Relaxed structures: Si4GeC3

The amount of P in Si4GeC3 was varied, by putting it in place of one Si atom in cells of 32, 16 and 8 atoms. In each cell the atoms and the lattice relaxed.

P substituting for Si in Si4GeC3 (P-43m), 6.25% P, relaxed in PBEsol (GPAW):
{"group": "R3m", "cell": {"a": 13.169, "c": 8.064}, "sites": [["C", "9b", 0.0832, 0.1663, 0.6691], ["C", "9b", 0.1595, 0.0797, 0.333], ["C", "18c", 0.0009, 0.2507, 0.9998], ["Ge", "3a", 0, 0, 0.998], ["Ge", "9b", 0.1669, 0.3339, 0.3329], ["P", "3a", 0, 0, 0.27], ["Si", "9b", 0.0002, 0.5001, 0.2749], ["Si", "9b", 0.0925, 0.1849, 0.9099], ["Si", "9b", 0.1487, 0.0744, 0.5774], ["Si", "18c", 0.0914, 0.4093, 0.9069]]}

P substituting for Si in Si4GeC3 (P-43m), 12.5% P, relaxed in PBEsol (GPAW):
{"group": "R3m", "cell": {"a": 6.581, "c": 16.064}, "sites": [["C", "9b", 0.1667, 0.3334, 0.3339], ["C", "9b", 0.1716, 0.3432, 0.8332], ["Ge", "3a", 0, 0, 0.5012], ["Ge", "3a", 0, 0, 0.9972], ["P", "3a", 0, 0, 0.1361], ["Si", "3a", 0, 0, 0.6391], ["Si", "9b", 0.1829, 0.3659, 0.4533], ["Si", "9b", 0.1872, 0.3744, 0.955]]}

P substituting for Si in Si4GeC3 (P-43m), 25% P, relaxed in PBEsol (GPAW):
{"group": "R3m", "cell": {"a": 6.587, "c": 7.94}, "sites": [["C", "9b", 0.0121, 0.5061, 0.0012], ["Ge", "3a", 0, 0, 0.9933], ["P", "3a", 0, 0, 0.2747], ["Si", "9b", 0.0451, 0.5226, 0.2428]]}
